Relaxed structures: ZrNb2N3

In ZrNb2N3, one N atom in 24 (site 1 of 3) was replaced by C, O or S. All runs used one cell of 48 atoms, in which the atoms and the lattice relaxed.

ZrNb2N3 (P-6m2), relaxed in HSE06:
{"group": "P-6m2", "cell": {"a": 3.011, "c": 16.605}, "sites": [["N", "2i", "2/3", "1/3", 0.0801], ["N", "2i", "2/3", "1/3", 0.2548], ["N", "2i", "2/3", "1/3", 0.4175], ["Nb", "1a", 0, 0, 0], ["Nb", "1d", "1/3", "2/3", 0.5], ["Nb", "2g", 0, 0, 0.3341], ["Zr", "2h", "1/3", "2/3", 0.1674]]}

ZrNb2N3 (P-6m2), relaxed in HSEsol:
{"group": "P-6m2", "cell": {"a": 2.995, "c": 16.502}, "sites": [["N", "2i", "2/3", "1/3", 0.0802], ["N", "2i", "2/3", "1/3", 0.2548], ["N", "2i", "2/3", "1/3", 0.4175], ["Nb", "1a", 0, 0, 0], ["Nb", "1d", "1/3", "2/3", 0.5], ["Nb", "2g", 0, 0, 0.3341], ["Zr", "2h", "1/3", "2/3", 0.1674]]}

C substituting for N (site 1 of 3) in ZrNb2N3 (P-6m2), 1 in 24, relaxed in r2SCAN:
{"group": "P3m1", "cell": {"a": 6.067, "c": 16.704}, "sites": [["C", "1a", 0, 0, 0.745], ["N", "1a", 0, 0, 0.0803], ["N", "1a", 0, 0, 0.2548], ["N", "1a", 0, 0, 0.4174], ["N", "1a", 0, 0, 0.5819], ["N", "1a", 0, 0, 0.9204], ["N", "3d", 0.0002, 0.5001, 0.4175], ["N", "3d", 0.0013, 0.5007, 0.9198], ["N", "3d", 0.5, 0.0001, 0.2547], ["N", "3d", 0.5001, 0.0002, 0.0803], ["N", "3d", 0.5002, 0.0003, 0.7455], ["N", "3d", 0.5011, 0.0022, 0.5822], ["Nb", "1b", "1/3", "2/3", 0.5005], ["Nb", "1c", "2/3", "1/3", 0.334], ["Nb", "1c", "2/3", "1/3", 0.6659], ["Nb", "1c", "2/3", "1/3", 0.9997], ["Nb", "3d", 0.1664, 0.3329, 0.6668], ["Nb", "3d", 0.1667, 0.3334, 0.3341], ["Nb", "3d", 0.1668, 0.3335, 0.0001], ["Nb", "3d", 0.3336, 0.1668, 0.5001], ["Zr", "1b", "1/3", "2/3", 0.1675], ["Zr", "1b", "1/3", "2/3", 0.8323], ["Zr", "3d", 0.3329, 0.1664, 0.8317], ["Zr", "3d", 0.3333, 0.1667, 0.1674]]}

C substituting for N (site 1 of 3) in ZrNb2N3 (P-6m2), 1 in 24, relaxed in PBEsol:
{"group": "P3m1", "cell": {"a": 6.035, "c": 16.523}, "sites": [["C", "1a", 0, 0, 0.7448], ["N", "1a", 0, 0, 0.0804], ["N", "1a", 0, 0, 0.255], ["N", "1a", 0, 0, 0.4176], ["N", "1a", 0, 0, 0.5817], ["N", "1a", 0, 0, 0.9204], ["N", "3d", 0.0002, 0.5001, 0.4176], ["N", "3d", 0.0014, 0.5007, 0.9199], ["N", "3d", 0.5, 0, 0.255], ["N", "3d", 0.5001, 0.0002, 0.0804], ["N", "3d", 0.5001, 0.0003, 0.7451], ["N", "3d", 0.501, 0.0021, 0.5819], ["Nb", "1b", "1/3", "2/3", 0.5004], ["Nb", "1c", "2/3", "1/3", 0.3342], ["Nb", "1c", "2/3", "1/3", 0.6656], ["Nb", "1c", "2/3", "1/3", 0.9998], ["Nb", "3d", 0.1666, 0.3333, 0.6663], ["Nb", "3d", 0.1667, 0.3334, 0.3344], ["Nb", "3d", 0.1667, 0.3335, 0.0002], ["Nb", "3d", 0.3335, 0.1668, 0.5], ["Zr", "1b", "1/3", "2/3", 0.1679], ["Zr", "1b", "1/3", "2/3", 0.832], ["Zr", "3d", 0.3331, 0.1666, 0.8315], ["Zr", "3d", 0.3334, 0.1667, 0.1677]]}

C substituting for N (site 1 of 3) in ZrNb2N3 (P-6m2), 1 in 24, relaxed in HSE06:
{"group": "P3m1", "cell": {"a": 6.032, "c": 16.582}, "sites": [["C", "1a", 0, 0, 0.7451], ["N", "1a", 0, 0, 0.0803], ["N", "1a", 0, 0, 0.2547], ["N", "1a", 0, 0, 0.4174], ["N", "1a", 0, 0, 0.5818], ["N", "1a", 0, 0, 0.9204], ["N", "3d", 0.0002, 0.5001, 0.4175], ["N", "3d", 0.0013, 0.5007, 0.9198], ["N", "3d", 0.5, 0.0001, 0.2547], ["N", "3d", 0.5001, 0.0002, 0.0802], ["N", "3d", 0.5002, 0.0003, 0.7455], ["N", "3d", 0.5011, 0.0022, 0.5821], ["Nb", "1b", "1/3", "2/3", 0.5005], ["Nb", "1c", "2/3", "1/3", 0.334], ["Nb", "1c", "2/3", "1/3", 0.666], ["Nb", "1c", "2/3", "1/3", 0.9997], ["Nb", "3d", 0.1665, 0.333, 0.6668], ["Nb", "3d", 0.1667, 0.3334, 0.3341], ["Nb", "3d", 0.1668, 0.3336, 0.0001], ["Nb", "3d", 0.3336, 0.1668, 0.5001], ["Zr", "1b", "1/3", "2/3", 0.1675], ["Zr", "1b", "1/3", "2/3", 0.8323], ["Zr", "3d", 0.3328, 0.1664, 0.8317], ["Zr", "3d", 0.3333, 0.1666, 0.1674]]}

C substituting for N (site 1 of 3) in ZrNb2N3 (P-6m2), 1 in 24, relaxed in HSEsol:
{"group": "P3m1", "cell": {"a": 6.001, "c": 16.483}, "sites": [["C", "1a", 0, 0, 0.7451], ["N", "1a", 0, 0, 0.0803], ["N", "1a", 0, 0, 0.2548], ["N", "1a", 0, 0, 0.4174], ["N", "1a", 0, 0, 0.5818], ["N", "1a", 0, 0, 0.9204], ["N", "3d", 0.0002, 0.5001, 0.4175], ["N", "3d", 0.0013, 0.5007, 0.9199], ["N", "3d", 0.5, 0.0001, 0.2548], ["N", "3d", 0.5001, 0.0002, 0.0803], ["N", "3d", 0.5002, 0.0003, 0.7454], ["N", "3d", 0.5011, 0.0022, 0.5821], ["Nb", "1b", "1/3", "2/3", 0.5005], ["Nb", "1c", "2/3", "1/3", 0.334], ["Nb", "1c", "2/3", "1/3", 0.666], ["Nb", "1c", "2/3", "1/3", 0.9997], ["Nb", "3d", 0.1666, 0.3332, 0.6667], ["Nb", "3d", 0.1667, 0.3334, 0.3341], ["Nb", "3d", 0.1668, 0.3336, 0.0001], ["Nb", "3d", 0.3336, 0.1668, 0.5001], ["Zr", "1b", "1/3", "2/3", 0.1675], ["Zr", "1b", "1/3", "2/3", 0.8322], ["Zr", "3d", 0.333, 0.1665, 0.8317], ["Zr", "3d", 0.3333, 0.1666, 0.1674]]}

O substituting for N (site 1 of 3) in ZrNb2N3 (P-6m2), 1 in 24, relaxed in r2SCAN:
{"group": "P3m1", "cell": {"a": 6.052, "c": 16.771}, "sites": [["N", "1a", 0, 0, 0.0805], ["N", "1a", 0, 0, 0.2548], ["N", "1a", 0, 0, 0.4172], ["N", "1a", 0, 0, 0.5827], ["N", "1a", 0, 0, 0.9203], ["N", "3d", 0.0001, 0.5, 0.2547], ["N", "3d", 0.0001, 0.5001, 0.9207], ["N", "3d", 0.0001, 0.5001, 0.0806], ["N", "3d", 0.0005, 0.5003, 0.7446], ["N", "3d", 0.0008, 0.5004, 0.5819], ["N", "3d", 0.5001, 0.0002, 0.4171], ["Nb", "1b", "1/3", "2/3", 0.499], ["Nb", "1c", "2/3", "1/3", 0.001], ["Nb", "1c", "2/3", "1/3", 0.3339], ["Nb", "1c", "2/3", "1/3", 0.6657], ["Nb", "3d", 0.1664, 0.3329, 0.0006], ["Nb", "3d", 0.1666, 0.3333, 0.3339], ["Nb", "3d", 0.1692, 0.3383, 0.664], ["Nb", "3d", 0.333, 0.1665, 0.4994], ["O", "1a", 0, 0, 0.7456], ["Zr", "1b", "1/3", "2/3", 0.1674], ["Zr", "1b", "1/3", "2/3", 0.8329], ["Zr", "3d", 0.3334, 0.1667, 0.1675], ["Zr", "3d", 0.337, 0.1685, 0.8345]]}

O substituting for N (site 1 of 3) in ZrNb2N3 (P-6m2), 1 in 24, relaxed in PBEsol:
{"group": "P3m1", "cell": {"a": 6.022, "c": 16.573}, "sites": [["N", "1a", 0, 0, 0.0805], ["N", "1a", 0, 0, 0.2551], ["N", "1a", 0, 0, 0.4175], ["N", "1a", 0, 0, 0.5827], ["N", "1a", 0, 0, 0.9198], ["N", "3d", 0.0001, 0.5, 0.255], ["N", "3d", 0.0001, 0.5001, 0.0806], ["N", "3d", 0.0003, 0.5002, 0.7446], ["N", "3d", 0.0007, 0.5004, 0.5818], ["N", "3d", 0.5, 0, 0.9203], ["N", "3d", 0.5001, 0.0002, 0.4174], ["Nb", "1b", "1/3", "2/3", 0.4991], ["Nb", "1c", "2/3", "1/3", 0.0008], ["Nb", "1c", "2/3", "1/3", 0.3342], ["Nb", "1c", "2/3", "1/3", 0.6655], ["Nb", "3d", 0.1665, 0.3329, 0.0004], ["Nb", "3d", 0.1666, 0.3333, 0.3342], ["Nb", "3d", 0.169, 0.338, 0.664], ["Nb", "3d", 0.333, 0.1665, 0.4995], ["O", "1a", 0, 0, 0.7453], ["Zr", "1b", "1/3", "2/3", 0.1677], ["Zr", "1b", "1/3", "2/3", 0.8325], ["Zr", "3d", 0.3333, 0.1667, 0.1678], ["Zr", "3d", 0.3366, 0.1683, 0.8341]]}

O substituting for N (site 1 of 3) in ZrNb2N3 (P-6m2), 1 in 24, relaxed in HSE06:
{"group": "P3m1", "cell": {"a": 6.017, "c": 16.65}, "sites": [["N", "1a", 0, 0, 0.0804], ["N", "1a", 0, 0, 0.2548], ["N", "1a", 0, 0, 0.4172], ["N", "1a", 0, 0, 0.5826], ["N", "1a", 0, 0, 0.9205], ["N", "3d", 0.0001, 0.5, 0.2547], ["N", "3d", 0.0002, 0.5001, 0.0805], ["N", "3d", 0.0003, 0.5001, 0.9209], ["N", "3d", 0.0006, 0.5003, 0.7446], ["N", "3d", 0.0008, 0.5004, 0.5819], ["N", "3d", 0.5001, 0.0003, 0.4171], ["Nb", "1b", "1/3", "2/3", 0.499], ["Nb", "1c", "2/3", "1/3", 0.001], ["Nb", "1c", "2/3", "1/3", 0.3338], ["Nb", "1c", "2/3", "1/3", 0.6657], ["Nb", "3d", 0.1664, 0.3328, 0.0007], ["Nb", "3d", 0.1666, 0.3333, 0.3339], ["Nb", "3d", 0.1691, 0.3382, 0.664], ["Nb", "3d", 0.333, 0.1665, 0.4993], ["O", "1a", 0, 0, 0.7453], ["Zr", "1b", "1/3", "2/3", 0.1674], ["Zr", "1b", "1/3", "2/3", 0.833], ["Zr", "3d", 0.3335, 0.1668, 0.1675], ["Zr", "3d", 0.3374, 0.1687, 0.8346]]}

O substituting for N (site 1 of 3) in ZrNb2N3 (P-6m2), 1 in 24, relaxed in HSEsol:
{"group": "P3m1", "cell": {"a": 5.986, "c": 16.544}, "sites": [["N", "1a", 0, 0, 0.0804], ["N", "1a", 0, 0, 0.2549], ["N", "1a", 0, 0, 0.4173], ["N", "1a", 0, 0, 0.5827], ["N", "1a", 0, 0, 0.9203], ["N", "3d", 0.0001, 0.5, 0.2548], ["N", "3d", 0.0002, 0.5001, 0.9208], ["N", "3d", 0.0002, 0.5001, 0.0805], ["N", "3d", 0.0005, 0.5003, 0.7446], ["N", "3d", 0.0008, 0.5004, 0.582], ["N", "3d", 0.5001, 0.0002, 0.4172], ["Nb", "1b", "1/3", "2/3", 0.499], ["Nb", "1c", "2/3", "1/3", 0.001], ["Nb", "1c", "2/3", "1/3", 0.3339], ["Nb", "1c", "2/3", "1/3", 0.6657], ["Nb", "3d", 0.1664, 0.3329, 0.0006], ["Nb", "3d", 0.1666, 0.3333, 0.3339], ["Nb", "3d", 0.1689, 0.3379, 0.6641], ["Nb", "3d", 0.333, 0.1665, 0.4994], ["O", "1a", 0, 0, 0.7453], ["Zr", "1b", "1/3", "2/3", 0.1674], ["Zr", "1b", "1/3", "2/3", 0.833], ["Zr", "3d", 0.3335, 0.1667, 0.1675], ["Zr", "3d", 0.337, 0.1685, 0.8344]]}

S substituting for N (site 1 of 3) in ZrNb2N3 (P-6m2), 1 in 24, relaxed in r2SCAN:
{"group": "P3m1", "cell": {"a": 6.09, "c": 16.877}, "sites": [["N", "1a", 0, 0, 0.0826], ["N", "1a", 0, 0, 0.2547], ["N", "1a", 0, 0, 0.4154], ["N", "1a", 0, 0, 0.5775], ["N", "1a", 0, 0, 0.9244], ["N", "3d", 0, 0.5, 0.2547], ["N", "3d", 0.0001, 0.5, 0.4156], ["N", "3d", 0.0013, 0.5006, 0.7439], ["N", "3d", 0.0051, 0.5026, 0.9238], ["N", "3d", 0.5, 0.0001, 0.0824], ["N", "3d", 0.502, 0.0039, 0.579], ["Nb", "1b", "1/3", "2/3", 0.4969], ["Nb", "1c", "2/3", "1/3", 0.0034], ["Nb", "1c", "2/3", "1/3", 0.3331], ["Nb", "1c", "2/3", "1/3", 0.665], ["Nb", "3d", 0.1665, 0.333, 0.0032], ["Nb", "3d", 0.1667, 0.3334, 0.3332], ["Nb", "3d", 0.1745, 0.3491, 0.6597], ["Nb", "3d", 0.3328, 0.1664, 0.4971], ["S", "1a", 0, 0, 0.7452], ["Zr", "1b", "1/3", "2/3", 0.1682], ["Zr", "1b", "1/3", "2/3", 0.832], ["Zr", "3d", 0.3335, 0.1668, 0.1684], ["Zr", "3d", 0.3472, 0.1736, 0.8395]]}

S substituting for N (site 1 of 3) in ZrNb2N3 (P-6m2), 1 in 24, relaxed in PBEsol:
{"group": "P3m1", "cell": {"a": 6.059, "c": 16.676}, "sites": [["N", "1a", 0, 0, 0.0826], ["N", "1a", 0, 0, 0.2549], ["N", "1a", 0, 0, 0.4157], ["N", "1a", 0, 0, 0.5777], ["N", "1a", 0, 0, 0.9237], ["N", "3d", 0.0001, 0.5, 0.2549], ["N", "3d", 0.0001, 0.5001, 0.4159], ["N", "3d", 0.0009, 0.5005, 0.744], ["N", "3d", 0.0053, 0.5027, 0.9235], ["N", "3d", 0.5001, 0.0001, 0.0824], ["N", "3d", 0.5023, 0.0047, 0.5788], ["Nb", "1b", "1/3", "2/3", 0.4972], ["Nb", "1c", "2/3", "1/3", 0.0031], ["Nb", "1c", "2/3", "1/3", 0.3334], ["Nb", "1c", "2/3", "1/3", 0.665], ["Nb", "3d", 0.1665, 0.333, 0.003], ["Nb", "3d", 0.1667, 0.3334, 0.3335], ["Nb", "3d", 0.1745, 0.3489, 0.6595], ["Nb", "3d", 0.3329, 0.1664, 0.4972], ["S", "1a", 0, 0, 0.7452], ["Zr", "1b", "1/3", "2/3", 0.1685], ["Zr", "1b", "1/3", "2/3", 0.8318], ["Zr", "3d", 0.3335, 0.1668, 0.1686], ["Zr", "3d", 0.3467, 0.1734, 0.8391]]}

S substituting for N (site 1 of 3) in ZrNb2N3 (P-6m2), 1 in 24, relaxed in HSE06:
{"group": "P3m1", "cell": {"a": 6.054, "c": 16.758}, "sites": [["N", "1a", 0, 0, 0.0826], ["N", "1a", 0, 0, 0.2547], ["N", "1a", 0, 0, 0.4154], ["N", "1a", 0, 0, 0.5776], ["N", "1a", 0, 0, 0.9245], ["N", "3d", 0, 0.5, 0.2547], ["N", "3d", 0, 0.5, 0.4156], ["N", "3d", 0.0013, 0.5007, 0.7437], ["N", "3d", 0.0053, 0.5026, 0.924], ["N", "3d", 0.5, 0, 0.0823], ["N", "3d", 0.502, 0.0041, 0.579], ["Nb", "1b", "1/3", "2/3", 0.497], ["Nb", "1c", "2/3", "1/3", 0.0034], ["Nb", "1c", "2/3", "1/3", 0.3331], ["Nb", "1c", "2/3", "1/3", 0.6649], ["Nb", "3d", 0.1665, 0.333, 0.0032], ["Nb", "3d", 0.1667, 0.3335, 0.3331], ["Nb", "3d", 0.1744, 0.3488, 0.6597], ["Nb", "3d", 0.3329, 0.1664, 0.4971], ["S", "1a", 0, 0, 0.7453], ["Zr", "1b", "1/3", "2/3", 0.1681], ["Zr", "1b", "1/3", "2/3", 0.8322], ["Zr", "3d", 0.3337, 0.1668, 0.1683], ["Zr", "3d", 0.3473, 0.1737, 0.8396]]}

S substituting for N (site 1 of 3) in ZrNb2N3 (P-6m2), 1 in 24, relaxed in HSEsol:
{"group": "P3m1", "cell": {"a": 6.022, "c": 16.651}, "sites": [["N", "1a", 0, 0, 0.0826], ["N", "1a", 0, 0, 0.2548], ["N", "1a", 0, 0, 0.4155], ["N", "1a", 0, 0, 0.5778], ["N", "1a", 0, 0, 0.9243], ["N", "3d", 0, 0.5, 0.2548], ["N", "3d", 0.0001, 0.5001, 0.4157], ["N", "3d", 0.0013, 0.5006, 0.7438], ["N", "3d", 0.0053, 0.5027, 0.9239], ["N", "3d", 0.5, 0.0001, 0.0822], ["N", "3d", 0.5021, 0.0043, 0.5789], ["Nb", "1b", "1/3", "2/3", 0.497], ["Nb", "1c", "2/3", "1/3", 0.0033], ["Nb", "1c", "2/3", "1/3", 0.3331], ["Nb", "1c", "2/3", "1/3", 0.6649], ["Nb", "3d", 0.1665, 0.333, 0.0032], ["Nb", "3d", 0.1667, 0.3335, 0.3332], ["Nb", "3d", 0.1743, 0.3486, 0.6597], ["Nb", "3d", 0.3329, 0.1665, 0.4971], ["S", "1a", 0, 0, 0.7453], ["Zr", "1b", "1/3", "2/3", 0.1682], ["Zr", "1b", "1/3", "2/3", 0.8321], ["Zr", "3d", 0.3336, 0.1668, 0.1684], ["Zr", "3d", 0.3471, 0.1736, 0.8395]]}
